Relaxed structures: LiTi3O4

In LiTi3O4 at 20 GPa, every Ti atom was replaced by V or Sn. Each began in the structure of LiTi3O4, and the atoms and the lattice relaxed at 20 GPa within its symmetry.

LiTi3O4 (Cmmm), at 20 GPa, relaxed in PBE:
{"group": "Cmmm", "cell": {"a": 5.875, "b": 8.072, "c": 2.866}, "sites": [["Li", "2c", 0, 0.5, 0.5], ["O", "4g", 0.2377, 0.5, 0], ["O", "4j", 0, 0.2631, 0.5], ["Ti", "2d", 0, 0, 0.5], ["Ti", "4e", 0.25, 0.25, 0]]}

LiSn3O4 (Cmmm), at 20 GPa, relaxed in PBE:
{"group": "Cmmm", "cell": {"a": 6.63, "b": 9.013, "c": 3.299}, "sites": [["Li", "2c", 0, 0.5, 0.5], ["O", "4g", 0.2227, 0.5, 0], ["O", "4j", 0, 0.2737, 0.5], ["Sn", "2d", 0, 0, 0.5], ["Sn", "4e", 0.25, 0.25, 0]]}
